Relaxed structures: NiCuAl

In NiCuAl, every Ni atom was replaced by Co, Ag or Pt. Each began in the structure of NiCuAl, and the atoms and the lattice relaxed within its symmetry.

AgCuAl (P3m1), relaxed in PBE (GPAW):
{"group": "P3m1", "cell": {"a": 2.858, "c": 6.483}, "sites": [["Ag", "1b", "1/3", "2/3", 0.3359], ["Al", "1a", 0, 0, 0.9839], ["Cu", "1c", "2/3", "1/3", 0.6802]]}

PtCuAl (P3m1), held on the lattice of NiCuAl, relaxed in PBEsol (VASP):
{"group": "P3m1", "cell": {"a": 2.648, "c": 5.959}, "sites": [["Al", "1a", 0, 0, 0.9921], ["Cu", "1c", "2/3", "1/3", 0.6797], ["Pt", "1b", "1/3", "2/3", 0.3282]]}

PtCuAl (P3m1), held on the lattice of NiCuAl, relaxed in PBE (GPAW):
{"group": "P3m1", "cell": {"a": 2.686, "c": 6.05}, "sites": [["Al", "1a", 0, 0, 0.9931], ["Cu", "1c", "2/3", "1/3", 0.6799], ["Pt", "1b", "1/3", "2/3", 0.327]]}
